ZnVCrO4 (Imma)

ZnVCrO4 was modelled from MgVCrO4 (Imma; itself made from MgV2O4 by substitution) by replacing Mg by Zn.

PBEsol: plane-wave DFT (VASP), gave the structure
PET-OMat-S: machine-learned potential, relaxed for itself

Computing times, on virtual CPUs of a shared server
Method | k-points | One run
PBEsol (VASP) | 7×7×7 | 3.1 min on 12 CPUs
PET-OMat-S | n/a | under 1 s on 1 CPU
One run is the wall time to compute the 14-atom cell from scratch, at fixed geometry with those k-points, plus any analysis of its bands, orbitals and charges, which differs between methods.

The density of states is a broadened average over interpolated bands, and can be 20% or more from the value at the Fermi level itself. PBEsol often misses the gap of magnetic compounds like this one. Bulk ZnVCrO4 was computed with one antiparallel order, which can lower its symmetry. At its relaxed geometry under PBEsol, the parallel order ends about 125 meV per magnetic atom higher, and no other order was tried.

The crystal is orthorhombic, Imma (No. 74), with a = 5.786 Å, b = 5.954 Å, c = 8.282 Å. Its sites are O 8h (0, 0.520, 0.240), 8i (0.226, 3/4, 0.008); Zn 4e (0, 1/4, 0.372); V 4d (1/4, 1/4, 3/4); Cr 4a (0, 0, 0).

Property | Method and value
Formation energy (eV/atom) | PBEsol gives −2.029
Spin moment per atom (μB) | PBEsol gives 0.14
Volume per atom (Å³) | PBEsol gives 10.19, PET-OMat-S gives 11.08
Bulk modulus (GPa) | PET-OMat-S gives 166
Density of states within 0.4 eV of E_F (states/eV per atom) | PBEsol gives 0.31

It has no band gap in PBEsol, and the states at the Fermi level are mainly V d.

At 0 K, PET-OMat-S finds no imaginary vibration at the zone centre.